Relaxed structures: CdZn2S3

One point defect at a time was put into CdZn2S3: S vacancy (site 6 of 6); Zn vacancy (site 4 of 4); Cd vacancy (site 1 of 2). The perfect cell has 36 atoms. Its lattice was held, and the atoms relaxed.

CdZn2S3 (Cm), relaxed in r2SCAN:
{"group": "Cm", "cell": {"a": 14.575, "b": 3.905, "c": 9.385, "beta": 105.83}, "sites": [["Cd", "2a", 0.0602, 0.5, 0.1138], ["Cd", "2a", 0.3891, 0.5, 0.7731], ["S", "2a", 0.0213, 0, 0.6474], ["S", "2a", 0.0687, 0, 0.2833], ["S", "2a", 0.1861, 0.5, 0.9761], ["S", "2a", 0.23, 0.5, 0.5837], ["S", "2a", 0.3445, 0, 0.3216], ["S", "2a", 0.3964, 0, 0.9412], ["Zn", "2a", 0.1145, 0.5, 0.7153], ["Zn", "2a", 0.2212, 0, 0.4431], ["Zn", "2a", 0.2766, 0, 0.0602], ["Zn", "2a", 0.4413, 0.5, 0.3911]]}

CdZn2S3 (Cm), relaxed in PBEsol:
{"group": "Cm", "cell": {"a": 14.468, "b": 3.878, "c": 9.313, "beta": 105.83}, "sites": [["Cd", "2a", 0.06, 0.5, 0.1135], ["Cd", "2a", 0.3892, 0.5, 0.773], ["S", "2a", 0.0212, 0, 0.6474], ["S", "2a", 0.0688, 0, 0.2829], ["S", "2a", 0.186, 0.5, 0.9764], ["S", "2a", 0.2301, 0.5, 0.5839], ["S", "2a", 0.3447, 0, 0.3216], ["S", "2a", 0.3964, 0, 0.9408], ["Zn", "2a", 0.1144, 0.5, 0.7157], ["Zn", "2a", 0.2215, 0, 0.4432], ["Zn", "2a", 0.2764, 0, 0.0605], ["Zn", "2a", 0.4413, 0.5, 0.391]]}

CdZn2S3 (Cm), relaxed in r2SCAN+D3(BJ):
{"group": "Cm", "cell": {"a": 14.507, "b": 3.883, "c": 9.339, "beta": 105.9}, "sites": [["Cd", "2a", 0.0605, 0.5, 0.1136], ["Cd", "2a", 0.3894, 0.5, 0.773], ["S", "2a", 0.0214, 0, 0.6472], ["S", "2a", 0.0685, 0, 0.2835], ["S", "2a", 0.1861, 0.5, 0.9759], ["S", "2a", 0.2301, 0.5, 0.5838], ["S", "2a", 0.3444, 0, 0.3217], ["S", "2a", 0.3963, 0, 0.9415], ["Zn", "2a", 0.1146, 0.5, 0.7152], ["Zn", "2a", 0.2213, 0, 0.4431], ["Zn", "2a", 0.2765, 0, 0.0605], ["Zn", "2a", 0.4411, 0.5, 0.3909]]}

A neutral S vacancy (site 6 of 6) in CdZn2S3 (Cm), 36-atom cell, relaxed in r2SCAN:
35
Lattice="7.2877 -5.858 -0.0177 7.2877 5.858 -0.0177 -2.5382 0 9.0352" pbc="T T T"
Zn 3.915 -0.028 0.517
Zn 11.203 1.98 0.499
Cd 7.53 3.905 0.571
Zn 10.787 -1.953 0.728
Cd 7.822 -3.946 1.005
Cd 7.822 0.041 1.005
S 7.584 2.07 2.444
S 7.604 -1.953 2.521
S 0.297 -0.117 2.462
S 4.241 -3.911 2.874
S 4.241 0.006 2.874
S 4.228 3.905 2.919
Zn 5.451 -1.953 3.518
Zn 12.787 0.02 3.516
Zn 5.499 1.933 3.534
Zn 9.372 -1.953 4.047
Zn 2.119 0.004 3.972
Zn 9.406 1.948 3.954
S 1.92 -1.953 5.243
S 9.255 -0.005 5.329
S 1.967 1.957 5.347
S 5.978 -1.953 5.826
S -1.342 -0.014 5.872
S 5.946 1.967 5.854
Zn 7.161 -3.92 6.397
Zn 7.161 0.015 6.397
Zn 7.195 3.905 6.407
Cd 3.726 -1.953 6.994
Cd 11.027 -0.479 7.236
Cd 3.739 2.432 7.254
S 3.4 -4.04 8.397
S 3.4 0.135 8.397
S 0.217 -1.953 8.802
S 7.538 -0.004 8.794
S 0.25 1.957 8.812

A neutral S vacancy (site 6 of 6) in CdZn2S3 (Cm), 36-atom cell, relaxed in PBEsol:
35
Lattice="7.234 -5.8168 -0.0169 7.234 5.8168 -0.0169 -2.5187 0 8.9656" pbc="T T T"
Zn 3.884 -0.028 0.515
Zn 11.118 1.967 0.498
Cd 7.474 3.878 0.56
Zn 10.723 -1.939 0.712
Cd 7.764 -3.917 0.997
Cd 7.764 0.039 0.997
S 0.295 -0.122 2.438
S 7.529 2.061 2.421
S 7.547 -1.939 2.5
S 4.21 -3.885 2.853
S 4.21 0.007 2.853
S 4.199 3.878 2.901
Zn 5.409 -1.939 3.491
Zn 12.692 0.018 3.487
Zn 5.458 1.921 3.504
Zn 2.104 0.007 3.942
Zn 9.338 1.931 3.925
Zn 9.307 -1.939 4.014
S 1.909 -1.939 5.205
S 9.191 -0.005 5.296
S 1.957 1.944 5.313
S 5.932 -1.939 5.784
S -1.336 -0.016 5.829
S 5.898 1.955 5.812
Zn 7.106 -3.893 6.353
Zn 7.106 0.015 6.353
Zn 7.142 3.878 6.36
Cd 3.7 -1.939 6.944
Cd 10.95 -0.476 7.181
Cd 3.716 2.415 7.198
S 3.376 -4.014 8.329
S 3.376 0.136 8.329
S 0.21 -1.939 8.734
S 7.478 0.002 8.726
S 0.244 1.937 8.743

A neutral S vacancy (site 6 of 6) in CdZn2S3 (Cm), 36-atom cell, relaxed in r2SCAN+D3(BJ):
35
Lattice="7.2535 -5.824 -0.0217 7.2535 5.824 -0.0217 -2.5313 0 8.9891" pbc="T T T"
Zn 3.894 -0.033 0.513
Zn 11.148 1.975 0.492
Cd 7.472 3.883 0.563
Zn 10.766 -1.941 0.704
Cd 7.797 -3.921 0.99
Cd 7.797 0.039 0.99
S 0.292 -0.117 2.449
S 7.546 2.058 2.427
S 7.567 -1.941 2.503
S 4.218 -3.888 2.857
S 4.218 0.006 2.857
S 4.212 3.883 2.9
Zn 5.424 -1.941 3.494
Zn 12.725 0.022 3.493
Zn 5.471 1.92 3.515
Zn 2.108 0.003 3.949
Zn 9.361 1.938 3.928
Zn 9.333 -1.941 4.015
S 1.903 -1.941 5.218
S 9.211 -0.003 5.296
S 1.958 1.944 5.318
S 5.951 -1.941 5.79
S -1.35 -0.013 5.848
S 5.904 1.954 5.826
Zn 7.125 -3.901 6.357
Zn 7.125 0.018 6.357
Zn 7.153 3.883 6.373
Cd 3.71 -1.941 6.952
Cd 10.959 -0.48 7.202
Cd 3.706 2.422 7.223
S 3.378 -4.015 8.352
S 3.378 0.132 8.352
S 7.506 -0.003 8.737
S 0.197 -1.941 8.761
S 0.253 1.944 8.759

A neutral Zn vacancy (site 4 of 4) in CdZn2S3 (Cm), 36-atom cell, spin-polarized, relaxed in r2SCAN:
35
Lattice="7.2877 -5.858 -0.0177 7.2877 5.858 -0.0177 -2.5382 0 9.0352" pbc="T T T"
Zn 3.884 0.001 0.507
Zn 11.172 1.951 0.49
Cd 7.749 3.905 0.922
Cd 7.947 -3.892 0.992
Cd 7.947 -0.013 0.992
S 7.602 -1.953 2.543
S 0.286 -0.002 2.54
S 7.574 1.955 2.522
S 4.223 -3.901 2.879
S 4.223 -0.004 2.879
S 4.239 3.905 3.03
Zn 5.456 -1.953 3.508
Zn 12.722 -0.025 3.5
Zn 5.434 1.977 3.518
Zn 9.435 -1.953 4
Zn 2.116 -0.008 3.975
Zn 9.404 1.961 3.957
S 9.16 0.02 5.249
S 1.872 -1.953 5.263
S 1.873 1.932 5.266
S 5.979 -1.953 5.818
S 5.936 1.958 5.844
S -1.352 -0.005 5.862
Zn 7.134 3.905 6.443
Zn 7.147 -3.926 6.456
Zn 7.147 0.02 6.456
Cd 3.733 -1.953 6.951
Cd 10.976 -0.089 7.014
Cd 3.689 2.041 7.032
S 3.419 -3.9 8.488
S 3.419 -0.006 8.488
S 3.155 3.905 8.573
S 7.527 0.078 8.744
S 0.205 -1.953 8.817
S 0.239 1.874 8.762

A neutral Zn vacancy (site 4 of 4) in CdZn2S3 (Cm), 36-atom cell, spin-polarized, relaxed in PBEsol:
35
Lattice="7.234 -5.8168 -0.0169 7.234 5.8168 -0.0169 -2.5187 0 8.9656" pbc="T T T"
Zn 3.844 0.01 0.501
Zn 11.078 1.929 0.484
Cd 7.684 3.878 0.901
Cd 7.897 -3.867 0.972
Cd 7.897 -0.011 0.972
S 7.551 -1.939 2.517
S 0.285 -0.002 2.512
S 7.519 1.941 2.495
S 4.196 -3.875 2.855
S 4.196 -0.003 2.855
S 4.208 3.878 2.963
Zn 5.418 -1.939 3.48
Zn 12.626 -0.029 3.474
Zn 5.392 1.968 3.491
Zn 2.106 -0.008 3.943
Zn 9.34 1.947 3.926
Zn 9.381 -1.939 3.964
S 1.859 -1.939 5.225
S 9.093 0.016 5.214
S 1.859 1.923 5.231
S 5.934 -1.939 5.775
S -1.348 -0.005 5.82
S 5.886 1.944 5.803
Zn 7.09 -3.899 6.423
Zn 7.09 0.021 6.423
Zn 7.078 3.878 6.397
Cd 3.706 -1.939 6.899
Cd 10.898 -0.105 6.97
Cd 3.664 2.044 6.987
S 3.395 -3.878 8.42
S 3.395 0 8.42
S 3.088 3.878 8.532
S 7.498 0.035 8.694
S 0.264 1.904 8.711
S 0.198 -1.939 8.753

A neutral Zn vacancy (site 4 of 4) in CdZn2S3 (Cm), 36-atom cell, spin-polarized, relaxed in r2SCAN+D3(BJ):
35
Lattice="7.2535 -5.824 -0.0217 7.2535 5.824 -0.0217 -2.5313 0 8.9891" pbc="T T T"
Zn 3.863 0.008 0.504
Zn 11.116 1.933 0.482
Cd 7.707 3.883 0.901
Cd 7.922 -3.865 0.978
Cd 7.922 -0.018 0.978
S 7.56 -1.941 2.53
S 0.28 -0.001 2.523
S 7.533 1.942 2.502
S 4.199 -3.879 2.862
S 4.199 -0.004 2.862
S 4.208 3.883 2.973
Zn 5.423 -1.941 3.488
Zn 12.654 -0.029 3.469
Zn 5.4 1.97 3.49
Zn 9.358 1.95 3.93
Zn 9.396 -1.941 3.968
Zn 2.105 -0.008 3.951
S 1.858 -1.941 5.235
S 9.116 0.018 5.218
S 1.863 1.923 5.24
S 5.948 -1.941 5.784
S -1.351 -0.004 5.83
S 5.903 1.945 5.809
Zn 7.112 -3.901 6.425
Zn 7.112 0.018 6.425
Zn 7.097 3.883 6.405
Cd 3.714 -1.941 6.912
Cd 10.926 -0.101 6.978
Cd 3.673 2.042 7
S 3.399 -3.88 8.445
S 3.399 -0.002 8.445
S 3.097 3.883 8.546
S 7.508 0.048 8.704
S 0.254 1.894 8.725
S 0.199 -1.941 8.771

A neutral Cd vacancy (site 1 of 2) in CdZn2S3 (Cm), 36-atom cell, relaxed in r2SCAN:
35
Lattice="7.2877 -5.858 -0.0177 7.2877 5.858 -0.0177 -2.5382 0 9.0352" pbc="T T T"
Zn 11.226 -1.927 0.492
Zn 3.876 0 0.524
Zn 11.226 1.927 0.492
Cd 7.809 -3.939 0.934
Cd 7.809 3.939 0.934
Cd 7.836 0 1.017
S 7.578 -1.981 2.53
S 7.578 1.981 2.53
S 0.295 0 2.571
S 4.219 -3.918 2.892
S 4.233 0 2.888
S 4.219 3.918 2.892
Zn 5.44 -1.972 3.541
Zn 5.44 1.972 3.541
Zn 12.749 0 3.619
Zn 9.405 -1.911 4.019
Zn 2.132 0 3.999
Zn 9.405 1.911 4.019
S 1.876 -1.956 5.268
S 9.221 0 5.317
S 1.876 1.956 5.268
S 5.958 -1.96 5.848
S 5.958 1.96 5.848
S -1.437 0 5.935
Zn 7.103 -3.98 6.418
Zn 7.191 0 6.435
Zn 7.103 3.98 6.418
Cd 3.703 -2.085 7.007
Cd 3.703 2.085 7.007
S 3.372 -4.148 8.38
S 3.386 0 8.436
S 3.372 4.148 8.38
S 0.247 -1.967 8.819
S 7.482 0 8.812
S 0.247 1.967 8.819

A neutral Cd vacancy (site 1 of 2) in CdZn2S3 (Cm), 36-atom cell, relaxed in PBEsol:
35
Lattice="7.234 -5.8168 -0.0169 7.234 5.8168 -0.0169 -2.5187 0 8.9656" pbc="T T T"
Zn 11.149 -1.912 0.486
Zn 3.842 0 0.522
Zn 11.149 1.912 0.486
Cd 7.743 -3.91 0.92
Cd 7.743 3.91 0.92
Cd 7.773 0 1.007
S 7.523 -1.969 2.506
S 0.297 0 2.549
S 7.523 1.969 2.506
S 4.192 -3.894 2.868
S 4.206 0 2.867
S 4.192 3.894 2.868
Zn 5.399 -1.96 3.515
Zn 5.399 1.96 3.515
Zn 12.661 0 3.596
Zn 9.338 -1.892 3.99
Zn 2.125 0 3.972
Zn 9.338 1.892 3.99
S 1.865 -1.945 5.233
S 1.865 1.945 5.233
S 9.17 0 5.298
S 5.912 -1.949 5.807
S 5.912 1.949 5.807
S -1.452 0 5.907
Zn 7.05 -3.957 6.372
Zn 7.135 0 6.384
Zn 7.05 3.957 6.372
Cd 3.677 -2.077 6.962
Cd 3.677 2.077 6.962
S 3.352 -4.154 8.291
S 3.352 4.154 8.291
S 3.361 0 8.366
S 7.425 0 8.746
S 0.243 -1.955 8.753
S 0.243 1.955 8.753

A neutral Cd vacancy (site 1 of 2) in CdZn2S3 (Cm), 36-atom cell, relaxed in r2SCAN+D3(BJ):
35
Lattice="7.2535 -5.824 -0.0217 7.2535 5.824 -0.0217 -2.5313 0 8.9891" pbc="T T T"
Zn 11.178 -1.911 0.48
Zn 3.856 0 0.52
Zn 11.178 1.911 0.48
Cd 7.769 -3.917 0.917
Cd 7.769 3.917 0.917
Cd 7.796 0 1.007
S 7.54 -1.973 2.514
S 7.54 1.973 2.514
S 0.288 0 2.562
S 4.197 -3.896 2.871
S 4.212 0 2.871
S 4.197 3.896 2.871
Zn 5.411 -1.962 3.519
Zn 5.411 1.962 3.519
Zn 12.684 0 3.599
Zn 9.361 -1.896 3.996
Zn 2.125 0 3.977
Zn 9.361 1.896 3.996
S 1.862 -1.945 5.242
S 1.862 1.945 5.242
S 9.197 0 5.304
S 5.929 -1.948 5.815
S 5.929 1.948 5.815
S -1.459 0 5.92
Zn 7.063 -3.962 6.38
Zn 7.162 0 6.396
Zn 7.063 3.962 6.38
Cd 3.685 -2.082 6.97
Cd 3.685 2.082 6.97
S 3.352 -4.156 8.316
S 3.352 4.156 8.316
S 3.363 0 8.385
S 0.243 -1.959 8.771
S 7.438 0 8.761
S 0.243 1.959 8.771
